Relaxed structures: PtSe2

One point defect at a time was put into PtSe2: Pt interstitial; O interstitial; N interstitial. The perfect cell has 27 atoms. Its lattice was held, and the atoms relaxed.

PtSe2 (P-3m1), relaxed in r2SCAN+D3(BJ)-ATM:
{"group": "P-3m1", "cell": {"a": 3.726, "c": 5.373}, "sites": [["Pt", "1a", 0, 0, 0], ["Se", "2d", "1/3", "2/3", 0.7579]]}

A neutral Pt interstitial in PtSe2 (P-3m1), 27-atom cell, relaxed in r2SCAN+D3(BJ):
{"group": "R-3m", "cell": {"a": 11.194, "c": 15.64}, "sites": [["Pt", "3a", 0, 0, 0], ["Pt", "3b", 0, 0, 0.5], ["Pt", "6c", 0, 0, 0.3212], ["Pt", "18f", 0, 0.3285, 0], ["Se", "18h", 0.1056, 0.5528, 0.4205], ["Se", "18h", 0.1093, 0.5547, 0.0784], ["Se", "18h", 0.1098, 0.2196, 0.0844]]}

A neutral Pt interstitial in PtSe2 (P-3m1), 27-atom cell, relaxed in rVV10:
{"group": "R-3m", "cell": {"a": 11.48, "c": 15.453}, "sites": [["Pt", "3a", 0, 0, 0], ["Pt", "3b", 0, 0, 0.5], ["Pt", "6c", 0, 0, 0.3191], ["Pt", "18f", 0, 0.3281, 0], ["Se", "18h", 0.1053, 0.5526, 0.4233], ["Se", "18h", 0.1073, 0.5536, 0.08], ["Se", "18h", 0.1099, 0.2199, 0.0869]]}

A neutral Pt interstitial in PtSe2 (P-3m1), 27-atom cell, relaxed in r2SCAN+D3(BJ)-ATM:
{"group": "R-3m", "cell": {"a": 11.177, "c": 16.119}, "sites": [["Pt", "3a", 0, 0, 0], ["Pt", "3b", 0, 0, 0.5], ["Pt", "6c", 0, 0, 0.3231], ["Pt", "18f", 0, 0.3289, 0], ["Se", "18h", 0.1061, 0.553, 0.4177], ["Se", "18h", 0.1098, 0.2197, 0.0823], ["Se", "18h", 0.1104, 0.5552, 0.0774]]}

A neutral O interstitial in PtSe2 (P-3m1), 27-atom cell, relaxed in r2SCAN+D3(BJ):
28
Lattice="3.7666 -5.5968 -4.8409 -3.7667 -5.5971 4.8412 -5.8727 0.0001 -5.87" pbc="T T T"
Pt -2.112 -5.626 -10.653
Se -3.624 -3.796 -7.022
Se -3.661 -7.505 -6.949
Se -0.388 -5.604 -6.569
Pt -5.894 -7.478 -5.786
Pt -2.687 -5.643 -5.575
Pt -2.646 -9.318 -5.516
Pt -2.772 -2.056 -5.537
Pt 0.55 -7.462 -5.17
Pt 0.518 -3.744 -5.129
Se -4.938 -5.589 -4.46
Se -5.017 -1.964 -4.474
Se -4.924 -9.351 -4.408
Se -1.742 -7.441 -4.129
Se -1.776 -3.846 -4.128
O -2.349 -1.021 -3.863
Se 1.469 -5.617 -3.75
Se -7.355 -5.653 -2.008
Se -4.134 -3.708 -1.766
Se -4.213 -7.477 -1.672
Se -0.939 -5.676 -1.415
Se -0.942 -1.872 -1.385
Se -0.934 -9.301 -1.277
Pt -3.217 -5.577 -0.334
Pt -0.023 -3.78 -0.047
Se -5.251 -5.139 0.918
Se -2.32 -7.453 1.113
Se -2.256 -3.732 1.059

A neutral O interstitial in PtSe2 (P-3m1), 27-atom cell, relaxed in rVV10:
28
Lattice="3.8422 -5.74 -4.7699 -3.8423 -5.7403 4.7702 -6.0438 0.0001 -5.8254" pbc="T T T"
Pt -2.206 -5.772 -10.547
Se -3.743 -3.901 -6.988
Se -3.769 -7.69 -6.912
Se -0.435 -5.751 -6.53
Pt -6.063 -7.666 -5.741
Pt -2.735 -9.554 -5.47
Pt -2.778 -5.786 -5.506
Pt -2.862 -2.11 -5.499
Pt 0.541 -7.657 -5.11
Pt 0.51 -3.84 -5.076
Se -5.089 -5.738 -4.375
Se -5.16 -2.005 -4.406
Se -5.072 -9.591 -4.346
Se -1.835 -3.936 -4.051
Se -1.803 -7.634 -4.044
O -2.43 -1.051 -3.798
Se 1.487 -5.762 -3.673
Se -7.547 -5.794 -2.063
Se -4.238 -3.801 -1.808
Se -4.316 -7.67 -1.718
Se -0.962 -5.81 -1.433
Se -0.964 -1.935 -1.406
Se -0.953 -9.529 -1.302
Pt -3.296 -5.72 -0.349
Pt -0.024 -3.876 -0.032
Se -5.385 -5.276 0.912
Se -2.376 -7.647 1.122
Se -2.318 -3.826 1.081

A neutral O interstitial in PtSe2 (P-3m1), 27-atom cell, relaxed in r2SCAN+D3(BJ)-ATM:
28
Lattice="3.7786 -5.5883 -4.9999 -3.7787 -5.5886 5.0002 -5.846 0.0001 -6.0275" pbc="T T T"
Pt -2.075 -5.619 -10.965
Se -3.593 -3.779 -7.182
Se -3.639 -7.498 -7.12
Se -0.361 -5.593 -6.738
Pt -5.869 -7.472 -5.951
Pt -2.624 -9.304 -5.67
Pt -2.665 -5.634 -5.742
Pt -2.75 -2.049 -5.671
Pt 0.568 -7.448 -5.33
Pt 0.534 -3.74 -5.283
Se -4.9 -9.336 -4.557
Se -4.914 -5.583 -4.624
Se -5 -1.967 -4.619
Se -1.723 -7.424 -4.285
Se -1.759 -3.848 -4.273
O -2.328 -1.012 -3.987
Se 1.484 -5.608 -3.898
Se -7.341 -5.648 -1.999
Se -4.128 -3.705 -1.769
Se -4.213 -7.464 -1.665
Se -0.938 -5.673 -1.429
Se -0.941 -1.862 -1.397
Se -0.938 -9.3 -1.288
Pt -3.213 -5.568 -0.329
Pt -0.021 -3.775 -0.057
Se -5.24 -5.122 0.94
Se -2.317 -7.441 1.122
Se -2.249 -3.725 1.062

A neutral N interstitial in PtSe2 (P-3m1), 27-atom cell, relaxed in r2SCAN+D3(BJ):
28
Lattice="3.7669 -5.597 -4.8411 -3.7669 -5.597 4.8411 -5.8724 0 -5.8696" pbc="T T T"
Se -3.577 -7.463 -7.039
Se -3.507 -3.671 -7.033
Se -0.321 -5.659 -6.555
Pt -2.657 -5.602 -5.621
Se -4.919 -9.346 -4.561
Se -4.919 -5.58 -4.561
Se -4.907 -1.866 -4.528
Se -1.7 -3.764 -4.166
Se -2.205 -7.463 -4.08
Se 1.644 -5.561 -3.835
N -0.538 -7.463 -3.672
Se -7.274 -5.657 -2.192
Se -4.151 -7.463 -1.718
Se -4.088 -3.67 -1.714
Se -0.812 -1.866 -1.558
Se -0.888 -9.336 -1.471
Se -0.888 -5.589 -1.471
Pt -6.424 -3.726 -0.78
Pt -6.389 -7.463 -0.697
Pt -3.163 -9.346 -0.368
Pt -3.163 -5.579 -0.368
Pt -2.997 -1.866 -0.331
Pt 0.032 -7.463 -0.079
Pt 0.087 -3.729 -0.112
Se -5.467 -5.564 0.675
Se -2.222 -7.463 1.005
Se -2.122 -3.767 1.006
Pt -3.68 -5.6 4.729

A neutral N interstitial in PtSe2 (P-3m1), 27-atom cell, relaxed in rVV10:
28
Lattice="3.8424 -5.7402 -4.7702 -3.8424 -5.7402 4.7702 -6.0435 0 -5.825" pbc="T T T"
Se -3.689 -7.654 -7.014
Se -3.63 -3.765 -6.994
Se -0.351 -5.8 -6.527
Pt -5.956 -3.822 -5.925
Pt -2.745 -5.74 -5.574
Se -5.063 -9.586 -4.487
Se -5.063 -5.721 -4.487
Se -5.05 -1.913 -4.437
Se -1.758 -3.858 -4.093
Se -2.284 -7.654 -4.023
Se 1.662 -5.697 -3.754
N -0.581 -7.654 -3.597
Se -7.472 -5.802 -2.224
Se -4.272 -7.654 -1.75
Se -4.193 -3.767 -1.757
Se -0.839 -1.913 -1.567
Se -0.895 -9.575 -1.497
Se -0.895 -5.732 -1.497
Pt -9.798 -5.745 -1.155
Pt -6.588 -3.828 -0.803
Pt -6.557 -7.654 -0.71
Pt -3.24 -9.583 -0.39
Pt -3.24 -5.724 -0.39
Pt -3.08 -1.913 -0.337
Pt 0.041 -7.654 -0.074
Se -5.601 -5.709 0.677
Se -2.274 -7.654 1.01
Se -2.18 -3.87 1.017

A neutral N interstitial in PtSe2 (P-3m1), 27-atom cell, relaxed in r2SCAN+D3(BJ)-ATM:
28
Lattice="3.7789 -5.5885 -5.0002 -3.7789 -5.5885 5.0002 -5.8457 0 -6.0271" pbc="T T T"
Se -3.551 -7.451 -7.201
Se -3.475 -3.669 -7.208
Se -0.302 -5.654 -6.709
Pt -2.636 -5.597 -5.773
Se -4.9 -9.332 -4.718
Se -4.9 -5.571 -4.718
Se -4.881 -1.863 -4.7
Se -1.684 -3.757 -4.316
Se -2.19 -7.451 -4.207
Se 1.666 -5.553 -3.982
N -0.518 -7.451 -3.808
Se -7.254 -5.645 -2.208
Se -4.13 -7.451 -1.727
Se -4.081 -3.66 -1.709
Se -0.816 -1.863 -1.573
Se -0.895 -9.319 -1.485
Se -0.895 -5.584 -1.485
Pt -6.415 -3.717 -0.772
Pt -6.374 -7.451 -0.707
Pt -3.159 -9.333 -0.362
Pt -3.159 -5.57 -0.362
Pt -2.994 -1.863 -0.317
Pt 0.028 -7.451 -0.085
Pt 0.089 -3.725 -0.126
Se -5.463 -5.557 0.684
Se -2.221 -7.451 1.017
Se -2.113 -3.761 1.018
Pt -3.69 -5.589 4.874
